Orthorhombic AuAlZr2O6 from first principles

AuAlZr2O6 was derived from AuInZr2O6 (Pmm2; itself made from PbTiO3 by substitution) by replacing In by Al.

The geometry is from PBEsol (VASP, 520 eV cutoff) under symmetry constraints. Values from the machine-learned potential SevenNet-0 follow a separate relaxation.

Computing times, on virtual CPUs of a shared server
Method | k-points | One run
PBEsol (VASP) | 6×3×6 | 2.2 min on 1 CPU
SevenNet-0 | n/a | under 1 s on 1 CPU
One run is the wall time to compute the 10-atom cell from scratch, at fixed geometry with those k-points, plus any analysis of its bands, orbitals and charges, which differs between methods.

An atom moved by 1.7 Å as the cell relaxed, so its bonds may not be those that it was built with. A machine-learned potential finds that this structure, once disturbed, distorts and gains at least 135 meV per atom.

{"space_group": "Pmm2 (No. 25)", "abc_angstrom": [3.772, 9.315, 3.958], "angles": [90, 90, 90], "sites": [["O", "1c", 0.5, 0, 0.4009], ["O", "2g", 0, 0.3295, 0.3979], ["O", "2h", 0.5, 0.204, 0.872], ["O", "1d", 0.5, 0.5, 0.1609], ["Zr", "2h", 0.5, 0.2361, 0.3603], ["Al", "1b", 0, 0.5, 0.2076], ["Au", "1a", 0, 0, 0.5899]]}

Zr has 6 O at 1.96 to 2.58 Å; Al has 4 O at 1.76 to 1.89 Å.

At 0 K, SevenNet-0 finds it unstable, with imaginary vibration in a supercell of 40 atoms (down to 68i cm⁻¹).

Property | PBEsol | SevenNet-0
Band gap (eV) | 1.42 | n/a
Formation energy (eV/atom) | −2.472 | −2.388
Volume per atom (Å³) | 13.91 | 15.12
Bulk modulus (GPa) | n/a | 94
Harmonic-mean electron mass (m_e) | 0.650 | n/a

In PBEsol the gap is direct; the valence edge is mainly Au d and O p; the conduction edge is mainly Au d and O p.